Nb3Pt2Al7 (Fmmm)

This crystal was derived from Nb3Ni2Al7 (Fmmm; itself made from NbAl3 by substitution) by replacing Ni by Pt.

Method
Structure relaxed by PBEsol in the program VASP. Relaxed separately: the machine-learned potential PET-OMat-S.

Computing times, on virtual CPUs of a shared server
Method | k-points | One run
PBEsol (VASP) | 7×7×7 | 3.9 min on 2 CPUs
r2SCAN+rVV10 (VASP) | 7×7×7 | 21 min on 2 CPUs
PET-OMat-S | n/a | under 1 s on 1 CPU
One run is the wall time to compute the 12-atom cell from scratch, at fixed geometry with those k-points, plus any analysis of its bands, orbitals and charges, which differs between methods.

A machine-learned potential finds that this structure, once disturbed, distorts and gains at least 44 meV per atom. The density of states is a broadened average over interpolated bands, and can be 20% or more from the value at the Fermi level itself.

Structure
The crystal is orthorhombic, Fmmm (No. 69), with a = 5.562 Å, b = 8.108 Å, c = 16.631 Å. Its sites are Al 16j (1/4, 1/4, 0.0845), 4a (0, 0, 0), 8f (1/4, 1/4, 1/4); Pt 8i (0, 0, 0.3281); Nb 8i (0, 0, 0.1623), 4b (0, 0, 1/2).

Stability
At 0 K, PET-OMat-S finds a vibration that is very soft or unstable.

Properties
Property | PBEsol | PET-OMat-S
Formation energy (eV/atom) | −0.360 | −0.367
Volume per atom (Å³) | 15.63 | 16.16
Density of states within 0.4 eV of E_F (states/eV per atom) | 0.70 | n/a

It has no band gap in PBEsol, and the states at the Fermi level are mainly Nb d and Pt d.